Relaxed structures from a DFT study of Pt on Zr's site in ZrO2 (P21/c)

They can include metastable forms and reference structures, such as a clean host or a free molecule. Learned potentials proposed many of the starting structures, and made any amorphous part.

A periodic cell (O96PtZr47, charge +2), relaxed in r2SCAN:
144
Lattice="-4.2916 10.4506 -5.2504 -4.2916 -10.4506 -5.2504 -6.8758 0 10.5295" pbc="T T T"
Pt -7.697 0.21 -8.9
O -9.225 1.302 -8.014
O -8.694 -1.256 -7.82
O -6.939 0.926 -7.207
O -6.919 -4.35 -7.048
Zr -10.381 -0.222 -6.751
Zr -8.083 -2.825 -6.33
Zr -8.134 2.46 -6.323
O -6.384 -1.681 -6.087
O -6.38 3.483 -6.067
O -4.535 -3.952 -5.368
O -9.689 1.287 -5.381
O -4.542 1.272 -5.369
O -4.524 6.528 -5.357
O -4.486 -9.25 -5.226
O -9.205 -1.263 -5.151
O -7.328 1.703 -4.488
O -7.347 -3.471 -4.442
O -7.357 6.971 -4.422
Zr -5.661 -7.578 -4.139
Zr -10.785 -2.395 -4.136
Zr -5.615 -2.385 -4.14
Zr -5.623 2.843 -4.137
Zr -5.639 8.066 -4.147
Zr -8.561 -4.99 -3.716
Zr -3.387 -5.005 -3.724
Zr -8.537 0.216 -3.724
Zr -3.385 0.224 -3.716
Zr -8.549 5.452 -3.702
Zr -3.393 5.451 -3.714
O -6.821 -6.071 -3.437
O -11.969 -0.871 -3.427
O -6.805 -0.873 -3.434
O -6.814 4.352 -3.431
O -10.126 -3.872 -2.718
O -4.964 -3.873 -2.732
O -10.111 1.345 -2.737
O -4.953 1.356 -2.73
O -4.955 6.629 -2.714
O -4.518 -6.573 -2.499
O -9.631 -1.338 -2.507
O -4.475 -1.34 -2.504
O -9.64 3.885 -2.487
O -4.482 3.901 -2.497
O -2.641 -4.358 -1.802
O -7.797 -4.336 -1.8
O -12.934 0.88 -1.803
O -7.778 0.888 -1.816
O -2.626 0.872 -1.789
O -7.791 6.103 -1.795
Zr -6.079 -5.421 -1.505
Zr -11.201 -0.206 -1.514
Zr -6.058 -0.215 -1.511
Zr -6.063 5.014 -1.503
Zr -8.971 -2.814 -1.084
Zr -3.826 -2.832 -1.092
Zr -8.969 2.398 -1.086
Zr -3.83 2.398 -1.09
Zr -8.986 7.618 -1.084
O -7.249 -6.953 -0.798
O -2.047 -1.766 -0.816
O -12.392 -1.733 -0.786
O -7.242 -1.729 -0.798
O -7.243 3.496 -0.794
O -2.061 3.456 -0.812
O -7.247 8.706 -0.805
O -5.394 -3.952 -0.098
O -10.566 -3.937 -0.086
O -10.545 1.272 -0.095
O -5.393 1.272 -0.098
O -10.555 6.488 -0.093
O -5.387 6.499 -0.098
O -10.07 -6.481 0.136
O -4.912 -6.49 0.129
O -10.069 -1.264 0.132
O -4.905 -1.267 0.128
O -10.084 3.948 0.147
O -4.908 3.961 0.13
O -8.225 -8.71 0.834
O -13.367 -3.487 0.842
O -8.222 -3.485 0.835
O -13.4 1.663 0.839
O -8.216 1.74 0.833
O -3.068 1.744 0.833
O -8.224 6.966 0.834
Zr -6.5 -7.618 1.123
Zr -11.638 -2.432 1.088
Zr -6.491 -2.39 1.121
Zr -6.487 2.836 1.122
Zr -11.638 2.817 1.153
Zr -9.397 -5.006 1.549
Zr -9.394 0.224 1.532
Zr -4.259 0.221 1.541
Zr -9.405 5.442 1.54
O -7.68 -6.107 1.847
O -7.685 -0.877 1.835
O -2.519 -0.88 1.839
O -12.948 -0.823 1.788
O -12.837 4.335 1.849
O -7.675 4.353 1.835
O -10.975 -3.883 2.533
O -5.837 -3.881 2.535
O -10.986 1.339 2.539
O -5.826 1.347 2.539
O -10.982 6.561 2.535
O -10.596 -1.338 2.737
O -10.495 -6.575 2.768
O -5.349 -1.339 2.759
O -10.503 3.874 2.766
O -5.343 3.891 2.757
O -10.503 9.098 2.771
O -8.66 -4.368 3.479
O -8.671 0.864 3.469
O -3.485 0.893 3.457
O -8.652 6.103 3.464
Zr -6.917 5.009 3.744
Zr -6.924 -5.452 3.758
Zr -12.057 -5.444 3.753
Zr -12.025 -0.195 3.772
Zr -6.926 -0.215 3.752
Zr -12.067 5.022 3.755
Zr -9.82 -8.064 4.182
Zr -9.834 -2.838 4.172
Zr -9.821 2.407 4.181
Zr -4.694 2.405 4.175
Zr -9.819 7.614 4.166
O -8.12 -6.994 4.491
O -8.116 -1.742 4.453
O -8.101 3.489 4.464
O -6.27 1.271 5.178
O -10.934 -6.504 5.405
O -10.92 -1.259 5.387
O -5.786 -1.269 5.388
O -10.939 3.971 5.399
O -10.896 9.265 5.422
O -9.089 -3.489 6.09
O -9.092 1.751 6.105
Zr -7.351 -2.406 6.372
Zr -7.352 2.838 6.386
Zr -5.115 0.218 6.8
O -8.536 -0.878 7.089
O -8.538 4.36 7.091
O -6.711 1.348 7.842
Zr -7.789 -0.233 8.985

A periodic cell (O96PtZr47, charge -2), relaxed in r2SCAN:
144
Lattice="-4.2916 10.4506 -5.2504 -4.2916 -10.4506 -5.2504 -6.8758 0 10.5295" pbc="T T T"
O -8.913 -1.488 -7.684
O -6.928 -4.392 -7.051
Zr -10.277 -0.194 -6.802
O -6.958 0.855 -6.832
Zr -8.117 -2.846 -6.359
Zr -8.126 2.358 -6.364
O -6.351 -1.802 -6.119
O -6.368 3.493 -6.07
O -4.595 -9.17 -5.384
O -4.524 -3.957 -5.37
O -4.524 1.268 -5.362
O -4.525 6.46 -5.367
O -9.69 1.253 -5.281
O -9.177 -1.267 -5.104
O -7.355 -3.478 -4.407
O -7.367 6.968 -4.419
O -7.394 1.808 -4.345
Zr -5.617 -2.39 -4.164
Zr -5.63 2.825 -4.151
Zr -5.578 -7.661 -4.087
Zr -10.761 -2.379 -4.15
Zr -5.625 8.06 -4.095
Zr -8.522 -5.013 -3.718
Zr -3.377 -4.999 -3.732
Zr -8.533 0.23 -3.71
Zr -3.394 0.212 -3.74
Zr -8.531 5.443 -3.721
Zr -3.378 5.43 -3.73
O -6.785 -0.852 -3.459
O -6.789 -6.099 -3.438
O -11.945 -0.863 -3.433
O -6.795 4.368 -3.437
O -10.104 -3.881 -2.729
O -4.959 -3.868 -2.745
O -4.957 1.332 -2.739
O -10.103 1.35 -2.699
O -4.959 6.496 -2.749
O -5.181 -8.97 -2.568
O -4.426 -6.526 -2.514
O -9.625 -1.343 -2.496
O -4.47 -1.345 -2.512
O -9.626 3.883 -2.495
O -4.471 3.853 -2.509
O -12.845 0.958 -1.856
O -7.784 -4.368 -1.79
O -2.627 -4.338 -1.805
O -7.788 0.848 -1.765
O -2.628 0.855 -1.809
O -7.785 6.088 -1.784
Zr -6.036 -5.452 -1.527
Zr -11.202 -0.22 -1.509
Zr -6.043 -0.219 -1.521
Zr -6.041 4.998 -1.522
Zr -8.967 -2.837 -1.094
Zr -3.816 -2.83 -1.095
Zr -8.968 2.389 -1.082
Zr -3.793 2.384 -1.091
Zr -8.941 7.637 -1.086
O -12.349 -1.795 -0.852
O -7.226 -6.975 -0.815
O -7.228 -1.756 -0.823
O -2.109 -1.734 -0.809
O -7.229 3.468 -0.815
O -2.064 3.458 -0.819
O -7.235 8.716 -0.795
O -10.536 -3.963 -0.097
O -5.398 -3.957 -0.112
O -10.552 1.274 -0.08
O -5.394 1.267 -0.112
O -10.534 6.507 -0.098
O -5.393 6.486 -0.105
O -10.054 -6.495 0.137
O -4.92 -6.481 0.126
O -10.04 -1.268 0.121
O -4.918 -1.265 0.119
O -10.03 3.976 0.129
O -4.903 3.956 0.117
O -8.212 -8.692 0.82
O -13.366 -3.48 0.85
O -8.217 -3.48 0.833
Pt -14.257 0.193 0.762
O -8.224 1.747 0.844
O -3.087 1.764 0.845
O -8.212 6.976 0.847
O -13.403 1.966 0.963
Zr -6.47 -7.623 1.118
Zr -11.633 -2.385 1.114
Zr -6.482 -2.393 1.109
Zr -6.478 2.827 1.107
Zr -11.612 2.868 1.141
Zr -9.396 -5.007 1.549
Zr -4.244 0.223 1.54
Zr -9.385 5.45 1.544
Zr -9.421 0.215 1.552
O -12.739 -0.761 1.691
O -7.655 -6.082 1.819
O -7.671 -0.867 1.811
O -2.543 -0.864 1.801
O -12.758 4.446 1.809
O -7.651 4.357 1.816
O -10.972 -3.886 2.532
O -5.812 -3.879 2.518
O -5.844 1.349 2.518
O -10.968 1.372 2.547
O -10.955 6.586 2.533
O -5.352 -1.351 2.746
O -10.506 -1.347 2.742
O -5.329 3.876 2.75
O -10.473 -6.581 2.772
O -10.472 3.893 2.774
O -10.467 9.11 2.751
O -8.643 -4.338 3.463
O -3.547 0.821 3.477
O -8.648 0.862 3.467
O -8.643 6.06 3.474
Zr -6.901 -5.423 3.738
Zr -12.179 -0.17 3.703
Zr -6.909 -0.218 3.737
Zr -6.9 4.997 3.745
Zr -12.064 -5.465 3.764
Zr -12.071 5.005 3.764
Zr -9.784 -8.05 4.204
Zr -9.849 -2.81 4.163
Zr -9.832 2.387 4.183
Zr -4.66 2.381 4.153
Zr -9.826 7.602 4.164
O -8.097 -1.735 4.442
O -8.067 -6.938 4.45
O -8.079 3.467 4.453
O -6.247 1.267 5.155
O -10.915 -6.481 5.391
O -10.932 -1.261 5.381
O -5.767 -1.262 5.375
O -10.902 3.941 5.398
O -10.979 9.03 5.356
O -9.082 -3.452 6.088
O -9.062 1.731 6.099
Zr -7.338 -2.391 6.362
Zr -7.326 2.819 6.384
Zr -5.089 0.229 6.787
O -8.519 -0.871 7.081
O -8.509 4.343 7.08
O -6.653 1.33 7.788
Zr -7.769 -0.246 8.998

A periodic cell (O96PtZr47, charge -4), relaxed in r2SCAN:
144
Lattice="-4.2916 10.4506 -5.2504 -4.2916 -10.4506 -5.2504 -6.8758 0 10.5295" pbc="T T T"
Pt -6.965 1.143 -8.214
O -8.894 -1.475 -7.696
O -6.933 -4.394 -7.06
Zr -10.268 -0.201 -6.788
Zr -8.108 -2.832 -6.372
O -7.265 0.541 -6.307
Zr -8.161 2.401 -6.283
O -6.288 -1.909 -6.097
O -6.384 3.494 -6.017
O -4.637 -9.059 -5.511
O -4.517 -3.98 -5.355
O -4.535 1.274 -5.371
O -4.538 6.448 -5.366
O -9.751 1.253 -5.238
O -9.193 -1.291 -5.102
O -7.367 -3.473 -4.392
O -7.354 6.995 -4.414
Zr -10.76 -2.391 -4.151
O -7.475 1.946 -4.181
Zr -5.543 -7.703 -4.123
Zr -5.613 -2.405 -4.148
Zr -5.637 2.823 -4.129
Zr -5.56 8.116 -4.147
Zr -8.509 -5.027 -3.726
Zr -3.383 -5.022 -3.728
Zr -8.518 0.239 -3.742
Zr -3.385 0.207 -3.731
Zr -3.384 5.43 -3.746
Zr -8.514 5.463 -3.723
O -11.934 -0.871 -3.451
O -6.772 -0.832 -3.485
O -6.758 4.434 -3.452
O -6.791 -6.108 -3.449
O -4.945 6.515 -2.757
O -10.104 -3.887 -2.741
O -4.956 -3.869 -2.736
O -4.97 1.323 -2.742
O -10.12 1.351 -2.685
O -5.316 -8.94 -2.524
O -4.454 -6.499 -2.514
O -9.624 -1.343 -2.5
O -4.481 -1.347 -2.502
O -4.48 3.844 -2.512
O -9.619 3.884 -2.491
O -12.914 0.87 -1.871
O -7.79 -4.376 -1.794
O -2.621 -4.349 -1.801
O -2.645 0.863 -1.815
O -7.786 6.077 -1.779
O -7.815 0.8 -1.748
Zr -6.045 -5.457 -1.537
Zr -11.208 -0.223 -1.508
Zr -6.048 -0.22 -1.519
Zr -6.032 5.009 -1.53
Zr -8.97 -2.837 -1.102
Zr -3.797 -2.825 -1.087
Zr -8.966 2.376 -1.089
Zr -3.787 2.382 -1.093
Zr -8.944 7.621 -1.082
O -7.233 -6.977 -0.812
O -12.362 -1.769 -0.829
O -7.214 -1.781 -0.843
O -2.159 -1.675 -0.803
O -7.217 3.456 -0.844
O -2.104 3.511 -0.811
O -7.238 8.699 -0.8
O -10.506 -3.994 -0.121
O -5.387 -3.952 -0.113
O -10.523 1.247 -0.097
O -5.392 1.265 -0.121
O -10.536 6.486 -0.09
O -5.382 6.483 -0.12
O -10.057 -6.505 0.122
O -4.943 -6.458 0.13
O -10.036 -1.284 0.125
O -4.923 -1.26 0.123
O -10.047 3.94 0.145
O -4.909 3.956 0.114
O -13.261 1.718 0.565
O -8.229 -8.674 0.839
O -13.356 -3.529 0.818
O -8.212 -3.478 0.829
O -8.2 1.738 0.831
O -3.085 1.757 0.834
O -8.213 6.956 0.84
Zr -6.477 -7.626 1.134
Zr -11.626 -2.393 1.133
Zr -6.467 -2.407 1.103
Zr -11.672 2.796 1.115
Zr -6.475 2.822 1.097
Zr -9.397 -5.007 1.537
Zr -9.386 0.197 1.55
Zr -4.226 0.215 1.54
Zr -9.41 5.437 1.555
O -7.656 -6.072 1.806
O -7.628 -0.871 1.802
O -2.523 -0.852 1.804
O -12.783 4.393 1.803
O -7.659 4.35 1.798
O -12.692 -0.992 1.887
O -10.971 -3.898 2.537
O -5.805 -3.882 2.516
O -10.846 1.346 2.527
O -5.828 1.347 2.5
O -10.972 6.585 2.542
O -10.497 -6.567 2.73
O -5.329 -1.368 2.74
O -5.335 3.873 2.74
O -10.456 9.119 2.713
O -10.38 -1.357 2.793
O -10.487 3.888 2.791
O -8.634 -4.34 3.454
O -3.574 0.789 3.503
O -8.588 0.865 3.471
O -8.643 6.073 3.456
Zr -12.177 -0.249 3.721
Zr -6.889 -0.23 3.73
Zr -6.916 5.003 3.729
Zr -12.073 -5.462 3.761
Zr -6.907 -5.45 3.751
Zr -12.067 4.982 3.767
Zr -9.862 -8.09 4.113
Zr -4.655 2.378 4.146
Zr -9.832 -2.824 4.175
Zr -9.834 2.366 4.164
Zr -9.852 7.652 4.19
O -8.077 -6.95 4.395
O -8.086 3.468 4.438
O -8.071 -1.752 4.452
O -6.236 1.257 5.128
O -10.99 9.066 5.251
O -10.885 -6.493 5.377
O -10.908 -1.281 5.42
O -5.754 -1.281 5.361
O -10.902 3.933 5.396
O -9.073 -3.469 6.105
O -9.064 1.718 6.081
Zr -7.341 -2.387 6.377
Zr -7.339 2.825 6.351
Zr -5.088 0.211 6.758
O -8.519 -0.876 7.092
O -8.528 4.323 7.079
O -6.666 1.327 7.722
Zr -7.733 -0.214 9.044

A periodic cell (O96PtZr47, charge -3, atomic moments summing to 0.9 μB), relaxed in r2SCAN:
144
Lattice="-4.2916 10.4506 -5.2504 -4.2916 -10.4506 -5.2504 -6.8758 0 10.5295" pbc="T T T"
O -8.916 -1.496 -7.695
O -6.926 -4.364 -7.074
Zr -10.279 -0.201 -6.81
O -6.951 0.847 -6.816
Zr -8.124 -2.846 -6.365
Zr -8.128 2.345 -6.373
O -6.367 -1.805 -6.089
O -6.369 3.483 -6.072
O -4.794 -9.003 -5.496
O -4.532 -3.953 -5.365
O -4.518 1.266 -5.352
O -4.534 6.437 -5.364
O -9.693 1.244 -5.286
O -9.186 -1.272 -5.109
O -7.367 -3.484 -4.404
O -7.382 6.961 -4.413
O -7.407 1.811 -4.337
Zr -5.625 -2.396 -4.16
Zr -5.636 2.814 -4.151
Zr -5.59 -7.667 -4.098
Zr -10.762 -2.386 -4.149
Zr -5.641 8.056 -4.107
Zr -8.527 -5.019 -3.716
Zr -3.384 -5.003 -3.731
Zr -8.539 0.223 -3.712
Zr -3.395 0.208 -3.728
Zr -8.546 5.433 -3.719
Zr -3.383 5.429 -3.738
O -6.795 -0.856 -3.456
O -6.801 -6.09 -3.426
O -11.942 -0.871 -3.438
O -6.804 4.366 -3.443
O -4.974 6.486 -2.755
O -10.111 -3.889 -2.73
O -4.966 -3.874 -2.74
O -10.102 1.344 -2.701
O -4.98 1.325 -2.74
O -5.182 -8.979 -2.573
O -4.427 -6.528 -2.51
O -4.487 -1.352 -2.512
O -9.626 -1.349 -2.495
O -4.487 3.847 -2.513
O -9.631 3.873 -2.493
O -12.822 0.971 -1.889
O -7.793 -4.374 -1.782
O -2.634 -4.344 -1.795
O -7.801 0.834 -1.759
O -2.663 0.857 -1.81
O -7.795 6.076 -1.781
Zr -6.041 -5.457 -1.525
Zr -11.212 -0.227 -1.507
Zr -6.053 -0.225 -1.518
Zr -6.049 4.993 -1.525
Zr -8.976 -2.844 -1.091
Zr -3.818 -2.827 -1.092
Zr -8.977 2.378 -1.077
Zr -3.803 2.387 -1.087
Zr -8.951 7.627 -1.081
O -12.325 -1.824 -0.863
O -7.23 -6.978 -0.815
O -7.233 -1.77 -0.824
O -2.159 -1.705 -0.798
O -7.238 3.457 -0.822
O -2.149 3.544 -0.798
O -7.241 8.704 -0.798
O -10.522 -3.995 -0.101
O -5.407 -3.962 -0.107
O -10.556 1.261 -0.076
O -5.411 1.262 -0.113
O -10.541 6.497 -0.092
O -5.398 6.484 -0.112
O -10.055 -6.515 0.142
O -4.924 -6.489 0.126
O -10.038 -1.278 0.128
O -4.932 -1.269 0.124
O -10.032 3.965 0.13
O -4.929 3.959 0.121
Pt -14.253 0.141 0.675
O -8.204 -8.703 0.804
O -13.366 -3.494 0.834
O -8.225 -3.487 0.844
O -8.23 1.741 0.847
O -8.216 6.967 0.85
O -3.123 1.778 0.858
O -13.408 1.961 0.949
Zr -6.472 -7.632 1.116
Zr -11.619 -2.403 1.129
Zr -6.49 -2.403 1.112
Zr -6.488 2.818 1.107
Zr -11.634 2.852 1.135
Zr -4.251 0.218 1.537
Zr -9.397 5.44 1.548
Zr -9.402 -5.027 1.555
Zr -9.424 0.201 1.559
O -7.657 -6.093 1.818
O -12.678 -0.862 1.797
O -7.659 -0.865 1.809
O -2.551 -0.865 1.803
O -12.763 4.448 1.808
O -7.657 4.35 1.812
O -10.975 -3.9 2.538
O -5.82 -3.886 2.522
O -5.846 1.342 2.517
O -10.97 1.355 2.549
O -10.958 6.585 2.539
O -5.353 -1.361 2.748
O -10.45 9.11 2.74
O -10.497 -6.599 2.773
O -10.42 -1.365 2.765
O -10.48 3.882 2.775
O -5.337 3.869 2.751
O -8.645 -4.351 3.47
O -3.551 0.812 3.476
O -8.642 0.86 3.47
O -8.651 6.041 3.473
Zr -6.91 -5.442 3.748
Zr -12.177 -0.202 3.706
Zr -6.911 -0.224 3.739
Zr -6.91 4.984 3.748
Zr -12.074 -5.469 3.768
Zr -12.074 4.996 3.764
Zr -9.816 -8.1 4.242
Zr -9.842 -2.818 4.173
Zr -9.839 2.376 4.185
Zr -4.66 2.372 4.151
Zr -9.826 7.606 4.163
O -8.076 -6.947 4.448
O -8.087 -1.743 4.456
O -8.083 3.457 4.456
O -6.245 1.259 5.148
O -11.028 8.978 5.299
O -10.927 -6.462 5.392
O -10.935 -1.269 5.391
O -5.762 -1.27 5.372
O -10.905 3.928 5.398
O -9.085 -3.45 6.105
O -9.062 1.719 6.101
Zr -7.338 -2.384 6.379
Zr -7.329 2.808 6.389
Zr -5.088 0.226 6.784
O -8.517 -0.871 7.102
O -8.523 4.329 7.083
O -6.651 1.306 7.769
Zr -7.754 -0.216 9.03

A periodic cell (O96PtZr47, charge -1, atomic moments summing to 0.9 μB), relaxed in r2SCAN:
144
Lattice="-4.2916 10.4506 -5.2504 -4.2916 -10.4506 -5.2504 -6.8758 0 10.5295" pbc="T T T"
Pt -7.594 0.068 -8.715
O -9.243 1.264 -8.034
O -8.891 -1.487 -7.666
O -6.917 -4.347 -7.068
O -6.86 0.917 -7.049
Zr -10.36 -0.235 -6.765
Zr -8.118 2.398 -6.373
Zr -8.111 -2.87 -6.326
O -6.387 -1.726 -6.066
O -6.386 3.493 -6.069
O -4.689 -9.002 -5.563
O -4.535 -3.94 -5.37
O -9.684 1.272 -5.382
O -4.528 1.269 -5.37
O -4.53 6.522 -5.364
O -9.215 -1.27 -5.097
O -7.351 -3.491 -4.404
O -7.358 1.734 -4.449
O -7.357 6.97 -4.425
Zr -5.585 -7.671 -4.18
Zr -5.631 2.831 -4.153
Zr -10.78 -2.402 -4.126
Zr -5.622 -2.393 -4.147
Zr -5.619 8.083 -4.134
Zr -8.527 -5.029 -3.71
Zr -3.389 -5.002 -3.73
Zr -8.542 0.217 -3.724
Zr -3.385 0.225 -3.724
Zr -3.391 5.447 -3.728
Zr -8.542 5.45 -3.724
O -6.805 -6.115 -3.434
O -11.954 -0.882 -3.423
O -6.81 -0.872 -3.438
O -6.824 4.341 -3.437
O -10.111 -3.887 -2.722
O -4.962 -3.884 -2.737
O -10.115 1.341 -2.739
O -4.983 1.341 -2.747
O -4.974 6.516 -2.744
O -4.481 -6.597 -2.521
O -9.63 -1.349 -2.49
O -4.482 -1.347 -2.511
O -9.631 3.877 -2.506
O -4.49 3.869 -2.512
O -7.788 -4.367 -1.788
O -2.642 -4.352 -1.796
O -12.929 0.863 -1.806
O -7.794 0.867 -1.798
O -2.671 0.867 -1.815
O -7.793 6.094 -1.798
Zr -6.053 -5.453 -1.532
Zr -11.209 -0.223 -1.503
Zr -6.056 -0.217 -1.521
Zr -6.059 5.002 -1.522
Zr -8.967 -2.836 -1.09
Zr -3.807 -2.823 -1.09
Zr -8.981 2.395 -1.089
Zr -3.822 2.398 -1.096
Zr -8.978 7.613 -1.081
O -7.239 -6.967 -0.809
O -12.371 -1.762 -0.808
O -7.235 -1.75 -0.813
O -2.074 -1.73 -0.809
O -7.246 3.478 -0.811
O -2.141 3.541 -0.805
O -7.26 8.708 -0.786
O -10.541 -3.967 -0.098
O -5.392 -3.957 -0.111
O -10.543 1.263 -0.102
O -5.408 1.27 -0.113
O -10.553 6.492 -0.091
O -5.394 6.482 -0.098
O -10.062 -6.496 0.127
O -4.909 -6.494 0.111
O -10.046 -1.276 0.13
O -4.916 -1.265 0.12
O -10.058 3.955 0.13
O -4.926 3.954 0.122
O -8.211 -8.714 0.819
O -8.219 -3.485 0.837
O -8.22 1.739 0.83
O -3.08 1.743 0.821
O -13.394 1.8 0.819
O -8.223 6.954 0.838
O -13.377 -3.467 0.852
Zr -6.484 -7.62 1.105
Zr -11.618 -2.417 1.11
Zr -6.484 -2.398 1.112
Zr -11.693 2.81 1.113
Zr -6.495 2.834 1.111
Zr -9.397 -5.022 1.546
Zr -9.403 0.219 1.535
Zr -4.257 0.224 1.528
Zr -9.421 5.439 1.547
O -7.662 -6.1 1.817
O -12.718 -0.874 1.818
O -7.664 -0.869 1.816
O -2.555 -0.884 1.825
O -12.812 4.389 1.835
O -7.678 4.356 1.825
O -10.965 -3.89 2.531
O -5.824 -3.882 2.522
O -10.961 1.34 2.533
O -5.831 1.346 2.516
O -10.98 6.582 2.541
O -10.502 -6.577 2.759
O -10.46 -1.358 2.767
O -5.348 -1.348 2.757
O -10.501 3.885 2.772
O -5.348 3.88 2.75
O -10.496 9.115 2.782
O -3.503 0.875 3.447
O -8.642 -4.36 3.464
O -8.646 0.871 3.461
O -8.663 6.105 3.474
Zr -6.918 -0.222 3.742
Zr -6.927 5.01 3.739
Zr -12.067 -5.452 3.758
Zr -6.91 -5.455 3.751
Zr -12.016 -0.241 3.762
Zr -12.068 5.018 3.755
Zr -9.839 -8.095 4.194
Zr -9.82 -2.846 4.173
Zr -9.833 2.399 4.165
Zr -4.68 2.394 4.154
Zr -9.838 7.651 4.19
O -8.097 -6.955 4.444
O -8.097 3.482 4.446
O -8.096 -1.743 4.457
O -6.246 1.268 5.132
O -10.933 -6.453 5.389
O -10.917 -1.269 5.391
O -5.777 -1.273 5.39
O -10.933 3.965 5.391
O -10.944 9.292 5.452
O -9.084 -3.476 6.1
O -9.082 1.748 6.09
Zr -7.352 -2.38 6.392
Zr -7.34 2.83 6.373
Zr -5.101 0.215 6.782
O -8.532 -0.862 7.087
O -8.533 4.35 7.081
O -6.663 1.322 7.723
Zr -7.769 -0.166 9.033

A periodic cell (O96PtZr47, charge +1, atomic moments summing to 0.9 μB), relaxed in r2SCAN:
144
Lattice="-4.2916 10.4506 -5.2504 -4.2916 -10.4506 -5.2504 -6.8758 0 10.5295" pbc="T T T"
Pt -7.582 0.105 -8.712
O -9.18 1.252 -8.08
O -8.663 -1.311 -7.755
O -6.917 -4.33 -7.064
O -6.874 0.901 -7.042
Zr -10.375 -0.223 -6.755
Zr -8.086 -2.846 -6.307
Zr -8.122 2.436 -6.338
O -6.368 -1.717 -6.047
O -6.389 3.496 -6.045
O -4.7 -8.986 -5.577
O -4.538 -3.949 -5.361
O -9.685 1.282 -5.392
O -4.536 1.27 -5.352
O -4.526 6.54 -5.354
O -9.21 -1.266 -5.133
O -7.346 -3.489 -4.416
O -7.358 1.739 -4.44
O -7.348 6.978 -4.419
Zr -5.618 -7.645 -4.192
Zr -5.613 8.1 -4.157
Zr -10.779 -2.402 -4.129
Zr -5.617 -2.397 -4.126
Zr -5.634 2.848 -4.128
Zr -8.54 -5.024 -3.708
Zr -3.402 -5.011 -3.719
Zr -8.538 0.216 -3.72
Zr -3.388 0.227 -3.707
Zr -8.55 5.458 -3.706
Zr -3.4 5.46 -3.714
O -6.817 -6.109 -3.427
O -11.963 -0.884 -3.416
O -6.808 -0.872 -3.431
O -6.822 4.362 -3.425
O -10.12 -3.886 -2.718
O -4.958 -3.888 -2.725
O -10.118 1.337 -2.735
O -4.985 1.357 -2.731
O -4.966 6.623 -2.713
O -4.509 -6.604 -2.508
O -9.631 -1.348 -2.5
O -4.483 -1.346 -2.498
O -9.649 3.876 -2.479
O -4.495 3.906 -2.5
O -7.793 -4.356 -1.791
O -2.635 -4.357 -1.797
O -12.952 0.869 -1.777
O -7.798 0.866 -1.795
O -2.674 0.879 -1.815
O -7.798 6.102 -1.791
Zr -6.071 -5.447 -1.517
Zr -11.215 -0.219 -1.508
Zr -6.061 -0.217 -1.507
Zr -6.07 5.016 -1.504
Zr -8.966 -2.829 -1.089
Zr -3.806 -2.826 -1.081
Zr -8.979 2.385 -1.084
Zr -3.841 2.406 -1.09
Zr -8.993 7.608 -1.078
O -7.255 -6.953 -0.784
O -12.383 -1.745 -0.783
O -7.237 -1.748 -0.8
O -2.049 -1.735 -0.81
O -7.259 3.488 -0.801
O -2.155 3.556 -0.795
O -7.249 8.708 -0.798
O -10.553 -3.96 -0.093
O -5.387 -3.954 -0.1
O -10.574 1.26 -0.083
O -5.41 1.269 -0.1
O -10.557 6.471 -0.086
O -5.387 6.49 -0.09
O -10.071 -6.492 0.128
O -4.914 -6.491 0.129
O -10.058 -1.276 0.133
O -4.907 -1.268 0.132
O -4.937 3.954 0.131
O -10.097 3.932 0.163
O -8.217 -8.725 0.825
O -13.372 -3.472 0.849
O -8.221 -3.499 0.841
O -8.234 1.735 0.837
O -3.077 1.733 0.817
O -8.225 6.961 0.838
O -13.52 1.565 0.909
Zr -6.492 -7.625 1.118
Zr -11.609 -2.453 1.097
Zr -6.487 -2.403 1.122
Zr -6.499 2.828 1.118
Zr -11.649 2.816 1.161
Zr -9.395 -5.025 1.548
Zr -9.401 0.207 1.538
Zr -4.256 0.219 1.535
Zr -9.413 5.449 1.549
O -7.676 -0.879 1.828
O -7.687 4.352 1.831
O -7.695 -6.141 1.869
O -12.825 -0.926 1.87
O -2.51 -0.883 1.852
O -12.867 4.288 1.874
O -10.966 -3.903 2.534
O -5.846 -3.894 2.539
O -10.999 1.317 2.539
O -5.822 1.336 2.522
O -10.989 6.561 2.544
O -10.522 -6.588 2.755
O -10.513 -1.367 2.76
O -5.348 -1.35 2.763
O -10.514 3.867 2.765
O -5.355 3.879 2.755
O -10.506 9.105 2.789
O -3.479 0.89 3.449
O -8.662 -4.391 3.484
O -8.672 0.858 3.468
O -8.663 6.114 3.47
Zr -6.926 -0.225 3.748
Zr -6.926 5.01 3.736
Zr -6.942 -5.486 3.778
Zr -12.079 -5.444 3.759
Zr -11.985 -0.243 3.813
Zr -12.07 5.02 3.769
Zr -9.906 -8.088 4.138
Zr -9.822 -2.859 4.182
Zr -9.833 2.397 4.18
Zr -4.689 2.397 4.162
Zr -9.829 7.644 4.181
O -8.11 3.485 4.446
O -8.153 -7.012 4.547
O -8.105 -1.758 4.46
O -6.255 1.266 5.132
O -10.929 -6.471 5.393
O -10.903 -1.278 5.407
O -5.787 -1.279 5.394
O -10.939 3.977 5.397
O -10.921 9.369 5.463
O -9.077 -3.51 6.103
O -9.092 1.752 6.092
Zr -7.36 -2.39 6.397
Zr -7.358 2.835 6.362
Zr -5.107 0.206 6.782
O -8.537 -0.864 7.086
O -8.546 4.36 7.084
O -6.672 1.326 7.717
Zr -7.781 -0.155 9.017
